Cubic Y6Sc2O from first principles

This crystal was derived from Y6In2O (Fm-3m) by replacing In by Sc.

Method
We optimised the atoms and lattice with plane-wave r2SCAN in VASP, keeping the symmetry. For comparison we relaxed it with PBEsol (VASP), the machine-learned potential MACE-MPA-0 and TM (VASP).

Computing times, on virtual CPUs of a shared Intel Xeon server
Method | k-points | One run
r2SCAN (VASP) | 6×6×6 | 3.5 min on 2 CPUs
PBEsol (VASP) | 6×6×6 | 3.4 min on 1 CPU
TM (VASP) | 6×6×6 | 2.6 min on 4 CPUs
LAK (VASP) | 6×6×6 | 2.8 min on 8 CPUs
MACE-MPA-0 | n/a | under 1 s on 1 CPU
One run is the wall time to compute the 9-atom cell from scratch, at fixed geometry with those k-points, plus any analysis of its bands, orbitals and charges, which differs between methods.

TM is Tao and Mo's meta-GGA, which comes from an expansion of the density matrix. The density of states is a broadened average over interpolated bands, and can be 20% or more from the value at the Fermi level itself.

Properties
Property | r2SCAN | PBEsol | MACE-MPA-0 | TM
Formation energy (eV/atom) | −0.651 | −0.636 | −0.638 | −0.626
Volume per atom (Å³) | 27.22 | 25.71 | 26.78 | 26.57
Bulk modulus (GPa) | 51 | 54 | 55 | n/a
Density of states at E_F (states/eV per atom) | 1.36 | 1.24 | n/a | 1.41
Shear modulus (GPa) | 14 | 21 | 26 | n/a
Highest phonon at Γ (cm⁻¹) | n/a | 344 | 287 | n/a

It has no band gap in r2SCAN, and the states at the Fermi level are mainly Y d and Sc d.

Stability
At 0 K, PBEsol finds no imaginary vibration at the zone centre.

Structure
data_Y6Sc2O
_symmetry_space_group_name_H-M 'Fm-3m'
_symmetry_Int_Tables_number 225
_cell_length_a 9.932
_cell_length_b 9.932
_cell_length_c 9.932
_cell_angle_alpha 90
_cell_angle_beta 90
_cell_angle_gamma 90
loop_
_atom_site_label
_atom_site_fract_x
_atom_site_fract_y
_atom_site_fract_z
O1 0 0 0
Y1 0 0 0.2416
Sc1 0.25 0.25 0.25